Relaxed structures: Sb2Se3

In Sb2Se3, every Se atom was replaced by S or Te. Each began in the structure of Sb2Se3, and the atoms and the lattice relaxed within its symmetry.

Sb2Se3 (Pnma), relaxed in PBE+D3(BJ) (VASP):
{"group": "Pnma", "cell": {"a": 11.675, "b": 3.989, "c": 11.313}, "sites": [["Sb", "4c", 0.0188, 0.25, 0.3295], ["Sb", "4c", 0.1514, 0.75, 0.0401], ["Se", "4c", 0.056, 0.25, 0.8666], ["Se", "4c", 0.129, 0.75, 0.4468], ["Se", "4c", 0.2163, 0.25, 0.199]]}

Sb2S3 (Pnma), relaxed in PBE+D3(BJ) (VASP):
{"group": "Pnma", "cell": {"a": 11.164, "b": 3.842, "c": 10.913}, "sites": [["S", "4c", 0.0508, 0.25, 0.8728], ["S", "4c", 0.1249, 0.75, 0.4415], ["S", "4c", 0.2114, 0.25, 0.194], ["Sb", "4c", 0.0209, 0.25, 0.3264], ["Sb", "4c", 0.1544, 0.75, 0.0346]]}

Sb2S3 (Pnma), held on the lattice of Sb2Se3, relaxed in PBE+D3(BJ) (VASP):
{"group": "Pnma", "cell": {"a": 11.675, "b": 3.99, "c": 11.313}, "sites": [["S", "4c", 0.0503, 0.25, 0.8777], ["S", "4c", 0.1208, 0.75, 0.4356], ["S", "4c", 0.2012, 0.25, 0.1861], ["Sb", "4c", 0.0295, 0.25, 0.3249], ["Sb", "4c", 0.1441, 0.75, 0.034]]}
